Crystal record: MgMn2Al5 (I4/mmm)

MgMn2Al5 was derived from ScMn2Al5 (I4/mmm) by replacing Sc by Mg.

How was it computed?
VASP relaxed the cell in PBEsol, with PBE PAW potentials (Mg, Al, Mn_pv), a 500 eV cutoff, Gaussian smearing of 0.1 eV. A copy was also relaxed with the machine-learned potential SevenNet-0.

Computing times, on virtual CPUs of a shared Intel Xeon server
Method | k-points | One run
PBEsol (VASP) | 8×8×2 | not given
SevenNet-0 | n/a | 1.2 s on 1 CPU
PBEsol+DMFT (w2dynamics) | 10×10×10 | 9 min on 8 CPUs
One run is the wall time to compute the 16-atom cell from scratch, at fixed geometry with those k-points, plus any analysis of its bands, orbitals and charges, which differs between methods. DMFT's k-points and times are for primitive cells, which can have fewer atoms, and one run covers its bands and all the iterations of its loop.

The formation energy's elemental references include antiferromagnetic fcc Mn. The anisotropy is the energy with the spins across an axis, as a mean over such directions, less that with them along it. Here that axis is the magnetic structure's main axis of symmetry. It is the spin-orbit part alone, with no dipolar or shape energy, for a perfectly ordered crystal at 0 K, from the magnetic force theorem on a finer k-mesh than the one listed (in the first method, 17×17×4). In tests on 17 metals, PBEsol gave the measured sign for 16, but came within a factor of two for only 10. Bulk MgMn2Al5 was computed with one antiparallel order, which can lower its symmetry. At its relaxed geometry under PBEsol, the parallel order ends within 15 meV per magnetic atom, so the true order is left open.

Where are the atoms?
{"space_group": "I4/mmm (No. 139)", "abc_angstrom": [3.902, 3.902, 15.763], "angles": [90, 90, 90], "sites": [["Al", "2b", 0, 0, 0.5], ["Al", "8g", 0, 0.5, 0.1438], ["Mg", "2a", 0, 0, 0], ["Mn", "4e", 0, 0, 0.2477]]}

What does the calculation predict?
Property | PBEsol | SevenNet-0
Formation energy (eV/atom) | −0.102 | −0.147
Volume per atom (Å³) | 15.00 | 15.02
Magnetocrystalline anisotropy (positive for an easy axis), in meV/atom | 0.053 | n/a
Magnetocrystalline anisotropy per volume (positive for an easy axis), in MJ/m³ | 0.56 | n/a

It has no band gap in PBEsol, and the states at the Fermi level are mainly Mn d. Dynamical mean-field theory (PBEsol+DMFT in w2dynamics; U = 6 eV and J = 0.76 eV on Mn d) describes the paramagnet at 600 K. Such results depend on U and J. The paramagnet is a bad metal, in which d electrons of Mn scatter too strongly to form quasiparticles, so it has no mass enhancement. It has unscreened d moments of up to 2.2 μB.

What is known of its stability?
At 0 K, SevenNet-0 finds no imaginary vibration in a supercell of 64 atoms.